Mg2TiGeS6 (R3)

Mg2TiGeS6 was derived from Mg2TiGeO6 (R3; itself made from MgTiO3 by substitution) by replacing O by S.

Method
The geometry is from PBE (VASP, 520 eV cutoff) under symmetry constraints. Values from the machine-learned potential MACE-MPA-0 follow a separate relaxation.

Computing times, on virtual CPUs of a shared server
Method | k-points | One run
PBE (VASP) | 6×6×6 | 3.6 min on 2 CPUs
MACE-MPA-0 | n/a | under 1 s on 1 CPU
One run is the wall time to compute the 10-atom cell from scratch, at fixed geometry with those k-points, plus any analysis of its bands, orbitals and charges, which differs between methods.

The formation energy's elemental references include the S8 molecule.

Structure
{"space_group": "R3 (No. 146, hexagonal axes)", "abc_angstrom": [6.27, 6.27, 17.251], "angles": [90, 90, 120], "sites": [["S", "9b", 0.3525, 0.313, 0.0874], ["S", "9b", 0.3155, 0.0235, 0.247], ["Mg", "3a", 0, 0, 0.3531], ["Mg", "3a", 0, 0, 0.6443], ["Ti", "3a", 0, 0, 0.8457], ["Ge", "3a", 0, 0, 0.1538]]}

Mg has 6 S at 2.55 to 2.69 Å; Ti has 6 S at 2.39 to 2.48 Å; Ge has 6 S at 2.39 to 2.50 Å.

Properties
Property | Method and value
Band gap (eV) | PBE gives 0.29
Formation energy (eV/atom) | PBE gives −0.935, MACE-MPA-0 gives −0.926
Volume per atom (Å³) | PBE gives 19.58, MACE-MPA-0 gives 19.51
Bulk modulus (GPa) | MACE-MPA-0 gives 62

Stability
At 0 K, MACE-MPA-0 finds no imaginary vibration in a supercell of 80 atoms.